Relaxed structures: AlVC2

In AlVC2, one Al atom in 7 was replaced by Ga or Pb. All runs used one cell of 28 atoms, in which the atoms and the lattice relaxed.

Ga substituting for Al in AlVC2 (R3m), 1 in 7, relaxed in PBEsol (VASP) (doubtful):
{"group": "R3", "cell": {"a": 8.605, "c": 15.307}, "sites": [["Al", "9b", 0.0472, 0.8098, 0.0381], ["Al", "9b", 0.1429, 0.4293, 0.3713], ["C", "3a", 0, 0, 0.5073], ["C", "3a", 0, 0, 0.995], ["C", "9b", 0.0472, 0.809, 0.662], ["C", "9b", 0.0473, 0.8095, 0.1729], ["C", "9b", 0.1415, 0.4269, 0.9952], ["C", "9b", 0.143, 0.4286, 0.5061], ["Ga", "3a", 0, 0, 0.3709], ["V", "3a", 0, 0, 0.877], ["V", "9b", 0.0474, 0.8089, 0.544], ["V", "9b", 0.1424, 0.4282, 0.877]]}

Pb substituting for Al in AlVC2 (R3m), 1 in 7, relaxed in PBEsol (VASP):
{"group": "R3", "cell": {"a": 8.673, "c": 15.489}, "sites": [["Al", "9b", 0.0429, 0.8116, 0.0389], ["Al", "9b", 0.1445, 0.4363, 0.3715], ["C", "3a", 0, 0, 0.5202], ["C", "3a", 0, 0, 0.9938], ["C", "9b", 0.0431, 0.8043, 0.663], ["C", "9b", 0.0469, 0.8102, 0.173], ["C", "9b", 0.1243, 0.4053, 0.9918], ["C", "9b", 0.1445, 0.4289, 0.5052], ["Pb", "3a", 0, 0, 0.3713], ["V", "3a", 0, 0, 0.8763], ["V", "9b", 0.047, 0.8047, 0.5458], ["V", "9b", 0.1392, 0.4244, 0.8735]]}
